Relaxed structures: Sr2YO3

The Sr and Y atoms of Sr2YO3 were arranged in different patterns on the sites that they share. All patterns used one cell of 12 atoms with 6 of these sites, and the atoms and the lattice relaxed.

Sr2YO3 (P-3m1), P-3m1 order with 33% unlike pairs, relaxed in r2SCAN:
{"group": "P-3m1", "cell": {"a": 3.526, "c": 8.789}, "sites": [["O", "1b", 0, 0, 0.5], ["O", "2d", "1/3", "2/3", 0.8573], ["Sr", "2d", "1/3", "2/3", 0.33], ["Y", "1a", 0, 0, 0]]}

Sr2YO3 (P-3m1), P-3m1 order with 33% unlike pairs, relaxed in PBEsol:
{"group": "P-3m1", "cell": {"a": 3.497, "c": 8.724}, "sites": [["O", "1b", 0, 0, 0.5], ["O", "2d", "1/3", "2/3", 0.1428], ["Sr", "2d", "1/3", "2/3", 0.6699], ["Y", "1a", 0, 0, 0]]}

Sr2YO3 (P-3m1), P3m1 order with 33% unlike pairs, relaxed in r2SCAN:
{"group": "P-3m1", "cell": {"a": 3.526, "c": 8.789}, "sites": [["O", "1b", 0, 0, 0.5], ["O", "2d", "1/3", "2/3", 0.1427], ["Sr", "2d", "1/3", "2/3", 0.67], ["Y", "1a", 0, 0, 0]]}

Sr2YO3 (P-3m1), P3m1 order with 33% unlike pairs, relaxed in PBEsol:
{"group": "P-3m1", "cell": {"a": 3.497, "c": 8.724}, "sites": [["O", "1b", 0, 0, 0.5], ["O", "2d", "1/3", "2/3", 0.1428], ["Sr", "2d", "1/3", "2/3", 0.6698], ["Y", "1a", 0, 0, 0]]}

Sr2YO3 (P-3m1), P-3m1 order with 17% unlike pairs, relaxed in PBEsol:
{"group": "P-3m1", "cell": {"a": 3.51, "c": 17.399}, "sites": [["O", "1a", 0, 0, 0], ["O", "1b", 0, 0, 0.5], ["O", "2d", "1/3", "2/3", 0.1746], ["O", "2d", "1/3", "2/3", 0.6493], ["Sr", "2c", 0, 0, 0.2583], ["Sr", "2d", "1/3", "2/3", 0.9137], ["Y", "2d", "1/3", "2/3", 0.4247]]}

Sr2YO3 (P-3m1), P3m1 order with 17% unlike pairs, relaxed in r2SCAN:
{"group": "P-3m1", "cell": {"a": 3.54, "c": 17.516}, "sites": [["O", "1a", 0, 0, 0], ["O", "1b", 0, 0, 0.5], ["O", "2d", "1/3", "2/3", 0.1744], ["O", "2d", "1/3", "2/3", 0.65], ["Sr", "2c", 0, 0, 0.2584], ["Sr", "2d", "1/3", "2/3", 0.9137], ["Y", "2d", "1/3", "2/3", 0.4254]]}

Sr2YO3 (P-3m1), P3m1 order with 17% unlike pairs, relaxed in PBEsol:
{"group": "P-3m1", "cell": {"a": 3.51, "c": 17.398}, "sites": [["O", "1a", 0, 0, 0], ["O", "1b", 0, 0, 0.5], ["O", "2d", "1/3", "2/3", 0.1746], ["O", "2d", "1/3", "2/3", 0.6493], ["Sr", "2c", 0, 0, 0.2582], ["Sr", "2d", "1/3", "2/3", 0.9138], ["Y", "2d", "1/3", "2/3", 0.4246]]}
